Relaxed structures: ZrTiS2Se2

In ZrTiS2Se2, one S atom in 8 (next to 3 Ti) was replaced by As or Br. All runs used one cell of 24 atoms, in which the atoms and the lattice relaxed.

ZrTiS2Se2 (P3m1), relaxed in r2SCAN+D3(BJ):
{"group": "P3m1", "cell": {"a": 3.613, "c": 11.862}, "sites": [["S", "1b", "1/3", "2/3", 0.8803], ["S", "1c", "2/3", "1/3", 0.6334], ["Se", "1b", "1/3", "2/3", 0.3714], ["Se", "1c", "2/3", "1/3", 0.1163], ["Ti", "1a", 0, 0, 0.9869], ["Zr", "1a", 0, 0, 0.5116]]}

ZrTiS2Se2 (P3m1), relaxed in r2SCAN+D3(BJ)-ATM:
{"group": "P3m1", "cell": {"a": 3.618, "c": 11.949}, "sites": [["S", "1b", "1/3", "2/3", 0.1187], ["S", "1c", "2/3", "1/3", 0.3677], ["Se", "1b", "1/3", "2/3", 0.6276], ["Se", "1c", "2/3", "1/3", 0.8845], ["Ti", "1a", 0, 0, 0.0131], ["Zr", "1a", 0, 0, 0.4884]]}

As substituting for S (next to 3 Ti) in ZrTiS2Se2 (P3m1), 1 in 8, relaxed in r2SCAN+D3(BJ):
{"group": "P3m1", "cell": {"a": 7.245, "c": 11.724}, "sites": [["As", "1a", 0, 0, 0.8698], ["S", "1c", "2/3", "1/3", 0.633], ["S", "3d", 0.0017, 0.5008, 0.8808], ["S", "3d", 0.1655, 0.331, 0.6342], ["Se", "1a", 0, 0, 0.3688], ["Se", "1c", "2/3", "1/3", 0.1212], ["Se", "3d", 0.0019, 0.501, 0.3697], ["Se", "3d", 0.1664, 0.3328, 0.1177], ["Ti", "1b", "1/3", "2/3", 0.9861], ["Ti", "3d", 0.3367, 0.1684, 0.99], ["Zr", "1b", "1/3", "2/3", 0.5131], ["Zr", "3d", 0.3336, 0.1668, 0.5102]]}

As substituting for S (next to 3 Ti) in ZrTiS2Se2 (P3m1), 1 in 8, relaxed in PBE+D3(BJ):
{"group": "P3m1", "cell": {"a": 7.15, "c": 11.452}, "sites": [["As", "1a", 0, 0, 0.8627], ["S", "1c", "2/3", "1/3", 0.6378], ["S", "3d", 0.0017, 0.5008, 0.8764], ["S", "3d", 0.1646, 0.3292, 0.6399], ["Se", "1a", 0, 0, 0.3623], ["Se", "1c", "2/3", "1/3", 0.1262], ["Se", "3d", 0.0031, 0.5016, 0.3639], ["Se", "3d", 0.1664, 0.3328, 0.1234], ["Ti", "1b", "1/3", "2/3", 0.9858], ["Ti", "3d", 0.3365, 0.1682, 0.9899], ["Zr", "1b", "1/3", "2/3", 0.5146], ["Zr", "3d", 0.3337, 0.1668, 0.51]]}

As substituting for S (next to 3 Ti) in ZrTiS2Se2 (P3m1), 1 in 8, relaxed in r2SCAN+D3(BJ)-ATM:
{"group": "P3m1", "cell": {"a": 7.258, "c": 11.79}, "sites": [["As", "1a", 0, 0, 0.8707], ["S", "1c", "2/3", "1/3", 0.6321], ["S", "3d", 0.0018, 0.5009, 0.8816], ["S", "3d", 0.1656, 0.3312, 0.6333], ["Se", "1a", 0, 0, 0.3697], ["Se", "1c", "2/3", "1/3", 0.1205], ["Se", "3d", 0.0018, 0.5009, 0.3705], ["Se", "3d", 0.1664, 0.3327, 0.117], ["Ti", "1b", "1/3", "2/3", 0.9861], ["Ti", "3d", 0.3368, 0.1684, 0.9901], ["Zr", "1b", "1/3", "2/3", 0.5129], ["Zr", "3d", 0.3335, 0.1668, 0.5102]]}

Br substituting for S (next to 3 Ti) in ZrTiS2Se2 (P3m1), 1 in 8, relaxed in r2SCAN+D3(BJ):
{"group": "P3m1", "cell": {"a": 7.246, "c": 11.986}, "sites": [["Br", "1a", 0, 0, 0.8633], ["S", "1c", "2/3", "1/3", 0.6296], ["S", "3d", 0.1673, 0.3346, 0.6289], ["S", "3d", 0.5006, 0.0012, 0.8845], ["Se", "1a", 0, 0, 0.371], ["Se", "1c", "2/3", "1/3", 0.1248], ["Se", "3d", 0.1642, 0.3284, 0.116], ["Se", "3d", 0.5001, 0.0003, 0.3703], ["Ti", "1b", "1/3", "2/3", 0.9973], ["Ti", "3d", 0.3536, 0.1768, 0.993], ["Zr", "1b", "1/3", "2/3", 0.5082], ["Zr", "3d", 0.3335, 0.1667, 0.5092]]}

Br substituting for S (next to 3 Ti) in ZrTiS2Se2 (P3m1), 1 in 8, relaxed in PBE+D3(BJ):
{"group": "P3m1", "cell": {"a": 7.158, "c": 11.719}, "sites": [["Br", "1a", 0, 0, 0.8605], ["S", "1c", "2/3", "1/3", 0.634], ["S", "3d", 0.1676, 0.3352, 0.6331], ["S", "3d", 0.5004, 0.0008, 0.8805], ["Se", "1a", 0, 0, 0.365], ["Se", "1c", "2/3", "1/3", 0.1302], ["Se", "3d", 0.1644, 0.3287, 0.1221], ["Se", "3d", 0.5002, 0.0004, 0.364], ["Ti", "1b", "1/3", "2/3", 0.9961], ["Ti", "3d", 0.3521, 0.1761, 0.9937], ["Zr", "1b", "1/3", "2/3", 0.5074], ["Zr", "3d", 0.3335, 0.1667, 0.5089]]}

Br substituting for S (next to 3 Ti) in ZrTiS2Se2 (P3m1), 1 in 8, relaxed in r2SCAN+D3(BJ)-ATM:
{"group": "P3m1", "cell": {"a": 7.258, "c": 12.074}, "sites": [["Br", "1a", 0, 0, 0.8641], ["S", "1c", "2/3", "1/3", 0.6284], ["S", "3d", 0.1672, 0.3345, 0.6278], ["S", "3d", 0.5006, 0.0012, 0.8857], ["Se", "1a", 0, 0, 0.3719], ["Se", "1c", "2/3", "1/3", 0.124], ["Se", "3d", 0.1642, 0.3284, 0.1152], ["Se", "3d", 0.5001, 0.0003, 0.3712], ["Ti", "1b", "1/3", "2/3", 0.9977], ["Ti", "3d", 0.3538, 0.1769, 0.9931], ["Zr", "1b", "1/3", "2/3", 0.5081], ["Zr", "3d", 0.3334, 0.1667, 0.509]]}
